Crystal record: GaScAl3N5 (P1)

GaScAl3N5 was derived from GaAl4N5 (I-4; itself made from AlN by substitution) by replacing 25% of the Al by Sc in an ordered pattern.

Method
The DFT code relaxed the cell in HSE06, with the DFT code's soft PAW datasets, plane waves to 420 eV, Gaussian smearing of 0.02 eV, and energies, forces and stresses corrected to twice the k-points along each axis by r2SCAN's change. A copy was also relaxed with r2SCAN and the machine-learned potential PET-MAD-S 1.6.

Computing times, on virtual CPUs of a shared Intel Xeon server
Method | k-points | One run
HSE06 | 4×4×4 | 3.8 min on 1 CPU
r2SCAN | 7×7×7 | 3 min on 2 CPUs
PET-MAD-S 1.6 | n/a | under 1 s on 1 CPU
One run is the wall time to compute the 10-atom cell from scratch, at fixed geometry with those k-points, plus any analysis of its bands, orbitals and charges, which differs between methods. Semilocal runs correct the energies, forces and stresses of HSE06 for a coarse k-mesh, and a single run's time leaves them out.

The HSE06 k-mesh is coarse, which can put its gap about 0.05 eV off.

Structure
Triclinic, P1 (No. 1), with a = 4.506 Å, b = 5.481 Å, c = 5.510 Å, α = 80.2°, β = 65.9°, γ = 65.7°
N (0.220, 0.496, 0.521), (0.086, 0.287, 0.099), (0.847, 0.101, 0.692), (0.649, 0.919, 0.311), (0.449, 0.697, 0.877)
Sc (0.599, 0.599, 0.201)
Al (0.402, 0.395, 0.796), (0.199, 0.199, 0.407), (0.795, 0.804, 0.602)
Ga (0.003, 0.003, 0.994)

Properties
Band gap (eV): HSE06 gives 4.52, r2SCAN gives 3.82
Formation energy (eV/atom): HSE06 gives −1.304, r2SCAN gives −1.420, PET-MAD-S 1.6 gives −1.452
Volume per atom (Å³): HSE06 gives 11.32, r2SCAN gives 11.35, PET-MAD-S 1.6 gives 11.36
Bulk modulus (GPa): PET-MAD-S 1.6 gives 186

In HSE06 the gap is direct.

Stability
At 0 K, HSE06 finds no imaginary vibration at the zone centre. Its HSE06 energy of mixing from GaAl4N5 and GaSc4N5 in the I-4 structure is +36 meV/atom.